Relaxed structures: Mg12RhIn3

In Mg12RhIn3, one In atom in 6 (site 2 of 2) was replaced by Ga, Tl or Pb. All runs used one cell of 32 atoms, in which the atoms and the lattice relaxed.

Mg12RhIn3 (P4/mmm), relaxed in r2SCAN:
{"group": "P4/mmm", "cell": {"a": 4.419, "c": 17.15}, "sites": [["In", "1d", 0.5, 0.5, 0.5], ["In", "2h", 0.5, 0.5, 0.2388], ["Mg", "1a", 0, 0, 0], ["Mg", "1b", 0, 0, 0.5], ["Mg", "2g", 0, 0, 0.2388], ["Mg", "4i", 0, 0.5, 0.1061], ["Mg", "4i", 0, 0.5, 0.3699], ["Rh", "1c", 0.5, 0.5, 0]]}

Mg12RhIn3 (P4/mmm), relaxed in PBEsol:
{"group": "P4/mmm", "cell": {"a": 4.4, "c": 17.178}, "sites": [["In", "1d", 0.5, 0.5, 0.5], ["In", "2h", 0.5, 0.5, 0.2388], ["Mg", "1a", 0, 0, 0], ["Mg", "1b", 0, 0, 0.5], ["Mg", "2g", 0, 0, 0.239], ["Mg", "4i", 0, 0.5, 0.1061], ["Mg", "4i", 0, 0.5, 0.3702], ["Rh", "1c", 0.5, 0.5, 0]]}

Mg12RhIn3 (P4/mmm), relaxed in HSE06:
{"group": "P4/mmm", "cell": {"a": 4.433, "c": 17.234}, "sites": [["In", "1d", 0.5, 0.5, 0.5], ["In", "2h", 0.5, 0.5, 0.2383], ["Mg", "1a", 0, 0, 0], ["Mg", "1b", 0, 0, 0.5], ["Mg", "2g", 0, 0, 0.2383], ["Mg", "4i", 0, 0.5, 0.1052], ["Mg", "4i", 0, 0.5, 0.3699], ["Rh", "1c", 0.5, 0.5, 0]]}

Ga substituting for In (site 2 of 2) in Mg12RhIn3 (P4/mmm), 1 in 6, relaxed in r2SCAN:
{"group": "I4mm", "cell": {"a": 6.221, "c": 34.192}, "sites": [["Ga", "2a", 0, 0, 0.1204], ["In", "2a", 0, 0, 0.249], ["In", "2a", 0, 0, 0.3805], ["In", "2a", 0, 0, 0.619], ["In", "2a", 0, 0, 0.7483], ["In", "2a", 0, 0, 0.8807], ["Mg", "4b", 0, 0.5, 0.0014], ["Mg", "4b", 0, 0.5, 0.1194], ["Mg", "4b", 0, 0.5, 0.2486], ["Mg", "4b", 0, 0.5, 0.3806], ["Mg", "8c", 0.2466, 0.2466, 0.055], ["Mg", "8c", 0.2472, 0.2472, 0.183], ["Mg", "8c", 0.2494, 0.2494, 0.4476], ["Mg", "8c", 0.2498, 0.2498, 0.8143], ["Rh", "2a", 0, 0, 0.0007], ["Rh", "2a", 0, 0, 0.5015]]}

Ga substituting for In (site 2 of 2) in Mg12RhIn3 (P4/mmm), 1 in 6, relaxed in PBEsol:
{"group": "I4mm", "cell": {"a": 6.194, "c": 34.27}, "sites": [["Ga", "2a", 0, 0, 0.1203], ["In", "2a", 0, 0, 0.249], ["In", "2a", 0, 0, 0.3806], ["In", "2a", 0, 0, 0.6191], ["In", "2a", 0, 0, 0.7483], ["In", "2a", 0, 0, 0.8807], ["Mg", "4b", 0, 0.5, 0.0013], ["Mg", "4b", 0, 0.5, 0.1195], ["Mg", "4b", 0, 0.5, 0.2486], ["Mg", "4b", 0, 0.5, 0.3805], ["Mg", "8c", 0.2469, 0.2469, 0.0549], ["Mg", "8c", 0.2473, 0.2473, 0.1832], ["Mg", "8c", 0.2496, 0.2496, 0.4476], ["Mg", "8c", 0.2498, 0.2498, 0.8142], ["Rh", "2a", 0, 0, 0.0008], ["Rh", "2a", 0, 0, 0.5014]]}

Ga substituting for In (site 2 of 2) in Mg12RhIn3 (P4/mmm), 1 in 6, relaxed in HSE06:
{"group": "I4mm", "cell": {"a": 6.247, "c": 34.318}, "sites": [["Ga", "2a", 0, 0, 0.1201], ["In", "2a", 0, 0, 0.249], ["In", "2a", 0, 0, 0.3809], ["In", "2a", 0, 0, 0.6187], ["In", "2a", 0, 0, 0.7483], ["In", "2a", 0, 0, 0.881], ["Mg", "4b", 0, 0.5, 0.0014], ["Mg", "4b", 0, 0.5, 0.1192], ["Mg", "4b", 0, 0.5, 0.2486], ["Mg", "4b", 0, 0.5, 0.3808], ["Mg", "8c", 0.2467, 0.2467, 0.0545], ["Mg", "8c", 0.2473, 0.2473, 0.1829], ["Mg", "8c", 0.2494, 0.2494, 0.4482], ["Mg", "8c", 0.2498, 0.2498, 0.8144], ["Rh", "2a", 0, 0, 0.0008], ["Rh", "2a", 0, 0, 0.5014]]}

Tl substituting for In (site 2 of 2) in Mg12RhIn3 (P4/mmm), 1 in 6, relaxed in r2SCAN:
{"group": "I4mm", "cell": {"a": 6.253, "c": 34.314}, "sites": [["In", "2a", 0, 0, 0.2501], ["In", "2a", 0, 0, 0.3806], ["In", "2a", 0, 0, 0.6193], ["In", "2a", 0, 0, 0.7503], ["In", "2a", 0, 0, 0.8806], ["Mg", "4b", 0, 0.5, 0.1195], ["Mg", "4b", 0, 0.5, 0.2502], ["Mg", "4b", 0, 0.5, 0.3806], ["Mg", "4b", 0, 0.5, 0.4998], ["Mg", "8c", 0.2493, 0.2493, 0.6854], ["Mg", "8c", 0.2496, 0.2496, 0.5527], ["Mg", "8c", 0.2499, 0.2499, 0.9468], ["Mg", "8c", 0.25, 0.25, 0.8152], ["Rh", "2a", 0, 0, 0.4996], ["Rh", "2a", 0, 0, 0.9999], ["Tl", "2a", 0, 0, 0.1196]]}

Tl substituting for In (site 2 of 2) in Mg12RhIn3 (P4/mmm), 1 in 6, relaxed in PBEsol:
{"group": "I4mm", "cell": {"a": 6.224, "c": 34.41}, "sites": [["In", "2a", 0, 0, 0.2501], ["In", "2a", 0, 0, 0.3806], ["In", "2a", 0, 0, 0.6193], ["In", "2a", 0, 0, 0.7503], ["In", "2a", 0, 0, 0.8806], ["Mg", "4b", 0, 0.5, 0.1196], ["Mg", "4b", 0, 0.5, 0.2503], ["Mg", "4b", 0, 0.5, 0.3805], ["Mg", "4b", 0, 0.5, 0.4997], ["Mg", "8c", 0.2493, 0.2493, 0.6856], ["Mg", "8c", 0.2495, 0.2495, 0.5526], ["Mg", "8c", 0.2499, 0.2499, 0.9468], ["Mg", "8c", 0.25, 0.25, 0.815], ["Rh", "2a", 0, 0, 0.4996], ["Rh", "2a", 0, 0, 0], ["Tl", "2a", 0, 0, 0.1194]]}

Tl substituting for In (site 2 of 2) in Mg12RhIn3 (P4/mmm), 1 in 6, relaxed in HSE06:
{"group": "I4mm", "cell": {"a": 6.275, "c": 34.477}, "sites": [["In", "2a", 0, 0, 0.2501], ["In", "2a", 0, 0, 0.3809], ["In", "2a", 0, 0, 0.619], ["In", "2a", 0, 0, 0.7503], ["In", "2a", 0, 0, 0.8808], ["Mg", "4b", 0, 0.5, 0.1192], ["Mg", "4b", 0, 0.5, 0.2503], ["Mg", "4b", 0, 0.5, 0.3808], ["Mg", "4b", 0, 0.5, 0.4997], ["Mg", "8c", 0.2493, 0.2493, 0.6855], ["Mg", "8c", 0.2495, 0.2495, 0.5521], ["Mg", "8c", 0.2499, 0.2499, 0.9472], ["Mg", "8c", 0.25, 0.25, 0.8152], ["Rh", "2a", 0, 0, 0.4995], ["Rh", "2a", 0, 0, 0.9999], ["Tl", "2a", 0, 0, 0.1193]]}

Pb substituting for In (site 2 of 2) in Mg12RhIn3 (P4/mmm), 1 in 6, relaxed in r2SCAN:
{"group": "I4mm", "cell": {"a": 6.255, "c": 34.448}, "sites": [["In", "2a", 0, 0, 0.2503], ["In", "2a", 0, 0, 0.3808], ["In", "2a", 0, 0, 0.6194], ["In", "2a", 0, 0, 0.7511], ["In", "2a", 0, 0, 0.8809], ["Mg", "4b", 0, 0.5, 0.1193], ["Mg", "4b", 0, 0.5, 0.2507], ["Mg", "4b", 0, 0.5, 0.3806], ["Mg", "4b", 0, 0.5, 0.4994], ["Mg", "8c", 0.2483, 0.2483, 0.6858], ["Mg", "8c", 0.2488, 0.2488, 0.5521], ["Mg", "8c", 0.2497, 0.2497, 0.3155], ["Mg", "8c", 0.2499, 0.2499, 0.4466], ["Pb", "2a", 0, 0, 0.1194], ["Rh", "2a", 0, 0, 0.499], ["Rh", "2a", 0, 0, 0.999]]}

Pb substituting for In (site 2 of 2) in Mg12RhIn3 (P4/mmm), 1 in 6, relaxed in PBEsol:
{"group": "I4mm", "cell": {"a": 6.225, "c": 34.547}, "sites": [["In", "2a", 0, 0, 0.25], ["In", "2a", 0, 0, 0.3808], ["In", "2a", 0, 0, 0.6194], ["In", "2a", 0, 0, 0.751], ["In", "2a", 0, 0, 0.881], ["Mg", "4b", 0, 0.5, 0.1194], ["Mg", "4b", 0, 0.5, 0.2505], ["Mg", "4b", 0, 0.5, 0.3805], ["Mg", "4b", 0, 0.5, 0.4995], ["Mg", "8c", 0.2483, 0.2483, 0.6858], ["Mg", "8c", 0.2486, 0.2486, 0.5522], ["Mg", "8c", 0.2497, 0.2497, 0.3154], ["Mg", "8c", 0.25, 0.25, 0.9467], ["Pb", "2a", 0, 0, 0.1192], ["Rh", "2a", 0, 0, 0.4992], ["Rh", "2a", 0, 0, 0.9993]]}

Pb substituting for In (site 2 of 2) in Mg12RhIn3 (P4/mmm), 1 in 6, relaxed in HSE06:
{"group": "I4mm", "cell": {"a": 6.265, "c": 34.696}, "sites": [["In", "2a", 0, 0, 0.2499], ["In", "2a", 0, 0, 0.3811], ["In", "2a", 0, 0, 0.6191], ["In", "2a", 0, 0, 0.7509], ["In", "2a", 0, 0, 0.8814], ["Mg", "4b", 0, 0.5, 0.119], ["Mg", "4b", 0, 0.5, 0.2504], ["Mg", "4b", 0, 0.5, 0.3807], ["Mg", "4b", 0, 0.5, 0.4997], ["Mg", "8c", 0.2484, 0.2484, 0.6855], ["Mg", "8c", 0.249, 0.249, 0.552], ["Mg", "8c", 0.2497, 0.2497, 0.3155], ["Mg", "8c", 0.2499, 0.2499, 0.4472], ["Pb", "2a", 0, 0, 0.1192], ["Rh", "2a", 0, 0, 0.4991], ["Rh", "2a", 0, 0, 0.9991]]}
